AuIn4 (Ccce)

The starting structure is that of AuSn4 (Aea2), with Sn replaced by In.

Structure relaxed by PBE in the program Quantum ESPRESSO. Relaxed separately: the machine-learned potential SevenNet-0.

Computing times, on virtual CPUs of a shared server
Method | k-points | One run
PBE (Quantum ESPRESSO) | 5×6×6 | 3.9 min on 8 CPUs
SevenNet-0 | n/a | under 1 s on 1 CPU
One run is the wall time to compute the 10-atom cell from scratch, at fixed geometry with those k-points, plus any analysis of its bands, orbitals and charges, which differs between methods.

The density of states is a broadened average over interpolated bands, and can be 20% or more from the value at the Fermi level itself.

Method | Formation energy (eV/atom) | Volume per atom (Å³) | Density of states at E_F (states/eV per atom)
PBE | −0.119 | 25.91 | 0.40
SevenNet-0 | −0.129 | 25.58 | n/a

It has no band gap in PBE.

At 0 K, SevenNet-0 finds almost no stiffness against one strain.

The crystal is orthorhombic (Ccce). Its primitive cell in JSON:
{"lattice_angstrom": [[6.531, 0.0, 0.0], [0.0, 3.2076, 6.1836], [0.0, -3.2076, 6.1836]], "species": ["In", "In", "In", "In", "In", "In", "In", "In", "Au", "Au"], "fractional": [[0.1759, 0.4517, 0.7972], [0.8241, 0.7972, 0.4517], [0.3241, 0.9517, 0.2972], [0.6759, 0.2972, 0.9517], [0.3241, 0.0322, 0.6867], [0.6759, 0.6867, 0.0322], [0.1759, 0.5322, 0.1867], [0.8241, 0.1867, 0.5322], [0.0, 0.992, 0.992], [0.5, 0.492, 0.492]]}